Relaxed structures: Tl2Hg3Se4

One point defect at a time was put into Tl2Hg3Se4: Tl vacancy; Hg-on-Tl antisite. The perfect cell has 36 atoms. Its lattice was held, and the atoms relaxed.

Tl2Hg3Se4 (C2/c), relaxed in r2SCAN:
{"group": "C2/c", "cell": {"a": 12.273, "b": 6.968, "c": 13.658, "beta": 115.56}, "sites": [["Hg", "4e", 0, 0.1301, 0.75], ["Hg", "8f", 0.0549, 0.3833, 0.1521], ["Se", "8f", 0.0929, 0.3525, 0.929], ["Se", "8f", 0.1793, 0.1069, 0.2564], ["Tl", "8f", 0.1749, 0.0851, 0.5532]]}

Tl2Hg3Se4 (C2/c), relaxed in PBEsol:
{"group": "C2/c", "cell": {"a": 11.946, "b": 6.949, "c": 13.177, "beta": 116.76}, "sites": [["Hg", "4e", 0, 0.1363, 0.25], ["Hg", "8f", 0.0585, 0.3781, 0.6505], ["Se", "8f", 0.1004, 0.3605, 0.4346], ["Se", "8f", 0.1853, 0.0997, 0.7645], ["Tl", "8f", 0.1665, 0.0857, 0.0475]]}

A neutral Tl vacancy in Tl2Hg3Se4 (C2/c), 36-atom cell, relaxed in r2SCAN:
35
Lattice="0 6.9677 0 -12.2726 0 -0.0572 0.1853 3.4839 12.3225" pbc="T T T"
Tl -4.368 4.133 0.715
Se -7.523 5.838 0.82
Se -1.572 2.51 0.873
Hg -0.154 4.348 1.808
Hg -6.291 0.757 1.861
Se -9.779 2.737 2.858
Hg -1.308 0.941 3.016
Se -3.564 6.251 2.987
Hg -7.645 4.339 3.058
Se -5.457 2.708 3.175
Se -11.554 6.198 3.175
Hg -8.896 7.731 4.078
Hg -2.695 4.304 4.26
Se -7.579 5.955 5.216
Se -1.417 2.443 5.293
Tl -10.954 4.021 5.325
Tl -4.763 7.556 5.465
Tl -7.295 2.827 6.8
Tl -1.108 6.411 6.847
Se -4.542 4.518 7.01
Se -10.671 8.046 7.015
Hg -9.352 6.161 7.951
Hg -3.236 2.686 8.057
Se -8.453 4.237 9.25
Se -0.491 4.261 9.163
Hg -4.52 6.085 9.207
Se -6.681 7.704 9.174
Se -2.34 7.724 9.34
Hg -10.618 9.562 9.271
Hg -11.86 6.162 10.434
Hg -5.766 9.634 10.461
Se -4.437 4.545 11.419
Se -10.575 8.02 11.464
Tl -7.949 6.256 11.703
Tl -1.65 9.919 11.688

A neutral Tl vacancy in Tl2Hg3Se4 (C2/c), 36-atom cell, relaxed in PBEsol:
35
Lattice="0 6.9493 0 -11.9458 0 0.0427 0.0826 3.4746 11.7658" pbc="T T T"
Tl -4.248 4.072 0.608
Se -1.524 2.602 0.764
Se -7.54 5.965 0.819
Hg -0.02 4.439 1.68
Hg -6.146 0.809 1.847
Se -9.563 2.792 2.681
Se -3.529 6.284 2.771
Hg -1.387 1.048 2.88
Hg -7.417 4.328 2.961
Se -5.263 2.759 3.15
Se -11.393 6.225 3.399
Hg -8.882 7.636 3.854
Hg -2.662 4.372 4.119
Se -7.391 6.007 5.066
Se -1.362 2.511 5.152
Tl -10.563 3.937 5.293
Tl -4.662 7.517 5.315
Tl -7.193 2.805 6.469
Tl -1.169 6.402 6.489
Se -4.534 4.461 6.652
Se -10.486 7.946 6.719
Hg -9.042 6.103 7.603
Hg -3.189 2.635 7.692
Se -0.574 4.206 8.651
Se -6.579 7.634 8.723
Hg -4.473 5.987 8.847
Hg -10.394 9.521 8.905
Se -8.249 4.167 8.981
Se -2.345 7.661 9.038
Hg -11.662 6.121 10.05
Hg -5.814 9.541 10.171
Se -4.345 4.458 11.025
Se -10.302 7.951 11.063
Tl -1.665 9.897 11.217
Tl -7.733 6.236 11.3

A neutral Hg-on-Tl antisite in Tl2Hg3Se4 (C2/c), 36-atom cell, relaxed in r2SCAN:
36
Lattice="0 6.9677 0 -12.2726 0 -0.0572 0.1853 3.4839 12.3225" pbc="T T T"
Tl -4.335 4.093 0.608
Hg -10.282 0.467 0.713
Se -7.702 5.978 0.795
Se -1.629 2.47 0.857
Hg -6.36 0.836 1.827
Hg -0.29 4.31 1.845
Se -9.838 2.735 2.887
Hg -7.701 4.4 3.008
Se -3.68 6.225 2.979
Se -11.632 6.27 3.009
Hg -1.544 0.933 3.057
Se -5.504 2.776 3.122
Hg -8.919 7.816 4.235
Hg -2.777 4.313 4.296
Se -7.589 5.955 5.208
Se -1.432 2.46 5.27
Tl -10.976 4.081 5.415
Tl -4.837 7.566 5.472
Tl -7.256 2.89 6.779
Tl -1.111 6.373 6.856
Se -4.51 4.515 7.026
Se -10.66 8.022 6.995
Hg -3.187 2.67 8.041
Hg -9.336 6.155 7.965
Se -6.63 7.71 9.125
Se -8.415 4.231 9.247
Se -0.429 4.234 9.184
Hg -4.459 6.083 9.235
Se -2.277 7.708 9.318
Hg -10.569 9.517 9.257
Hg -5.712 9.638 10.4
Hg -11.729 6.054 10.53
Se -4.372 4.499 11.42
Se -10.499 8.005 11.473
Tl -7.821 6.276 11.648
Tl -1.572 9.863 11.67

A neutral Hg-on-Tl antisite in Tl2Hg3Se4 (C2/c), 36-atom cell, relaxed in PBEsol:
36
Lattice="0 6.9493 0 -11.9458 0 0.0427 0.0826 3.4746 11.7658" pbc="T T T"
Hg -10.1 0.544 0.639
Tl -4.289 4.1 0.571
Se -7.586 6.049 0.743
Se -1.653 2.503 0.776
Hg -0.272 4.338 1.749
Hg -6.131 0.869 1.764
Se -9.616 2.755 2.716
Se -3.621 6.259 2.791
Hg -7.527 4.446 2.898
Hg -1.514 0.967 2.96
Se -11.292 6.319 3.003
Se -5.364 2.827 3.119
Hg -8.741 7.839 4.142
Hg -2.812 4.333 4.175
Se -1.382 2.508 5.127
Se -7.366 5.98 5.089
Tl -10.677 4.098 5.261
Tl -4.697 7.566 5.33
Tl -7.199 2.903 6.462
Tl -1.19 6.336 6.506
Se -4.498 4.439 6.707
Se -10.485 7.935 6.668
Hg -3.114 2.619 7.718
Hg -9.126 6.081 7.652
Se -6.555 7.649 8.646
Se -0.5 4.188 8.694
Hg -4.402 6.054 8.858
Hg -10.409 9.395 8.913
Se -8.279 4.155 8.996
Se -2.238 7.623 9.011
Hg -5.718 9.596 9.974
Hg -11.43 5.851 10.335
Se -4.31 4.439 11.002
Se -10.249 7.935 11.123
Tl -7.608 6.308 11.224
Tl -1.59 9.824 11.211
